Relaxed structures: IrCoSi2

In IrCoSi2, every Ir atom was replaced by Ni or Ru. Each began in the structure of IrCoSi2, and the atoms and the lattice relaxed within its symmetry.

NiCoSi2 (P4/mmm), held on the lattice of IrCoSi2, relaxed in PBE (Quantum ESPRESSO):
{"group": "P4/mmm", "cell": {"a": 2.898, "c": 5.747}, "sites": [["Co", "1b", 0, 0, 0.5], ["Ni", "1a", 0, 0, 0], ["Si", "2h", 0.5, 0.5, 0.2569]]}
